CaMgNH (C2)

This crystal was derived from CaMgNF (I-4m2; itself made from Mg2NF by substitution) by replacing F by H, then rearranging the Mg and Ca atoms into a pattern of space group C2.

Method
We optimised the atoms and lattice with plane-wave r2SCAN in VASP, keeping the symmetry. We then ran the hybrid PBE0@PBE (GPAW) on the result.

Computing times, on virtual CPUs of a shared server
Method | k-points | One run
r2SCAN (VASP) | 5×5×4 | not given
r2SCAN (GPAW) | 5×5×4 | 29 min on 8 CPUs
LAK (VASP) | 5×5×4 | not given
PBE0@PBE (GPAW) | 3×3×2 | 5.2 min on 4 CPUs
One run is the wall time to compute the 16-atom cell from scratch, at fixed geometry with those k-points, plus any analysis of its bands, orbitals and charges, which differs between methods.

The PBE0@PBE k-mesh misses a band edge, which was reached by a step of 0.14 eV along the r2SCAN bands. In r2SCAN, the conduction edge lies off the points of symmetry and was only roughly located, which at times puts the electron mass 10% or more off.

Structure
The crystal is monoclinic (C2). Its primitive cell in extended XYZ format, in Å:
16
Lattice="-2.2557 -2.2926 5.0947 2.2926 2.2557 5.0947 -4.533 4.533 -0.0341" pbc="T T T"
N -6.619 2.112 5.05
N -2.377 2.417 5.088
N -4.365 2.416 2.522
N -0.159 2.089 2.539
H -4.558 4.45 5.335
H -2.294 2.186 9.898
H -2.319 4.463 2.522
H 0.001 2.212 7.634
Mg -4.488 2.438 4.667
Mg -2.051 4.549 5.471
Mg -4.41 4.51 2.083
Mg -2.271 2.371 2.961
Ca 0.017 2.149 4.902
Ca -2.355 -0.028 5.27
Ca -2.305 2.262 7.456
Ca -4.482 4.439 7.777

Stability
At 0 K, the machine-learned potential PET-OMat-S finds no imaginary vibration at the zone centre. In r2SCAN another ordering, of space group Imma, lies 19 meV/atom lower.

Properties
Method | Band gap (eV) | Formation energy (eV/atom) | Volume per atom (Å³) | Harmonic-mean electron mass (m_e)
r2SCAN | 2.70 | −0.827 | 13.13 | 1.330
PBE0@PBE | 4.28 | n/a | n/a | n/a

In r2SCAN the gap is indirect; the valence edge is mainly N p. Local-orbital PBEsol in the program CP2K disagrees on the harmonic-mean electron mass, giving 0.987 m_e.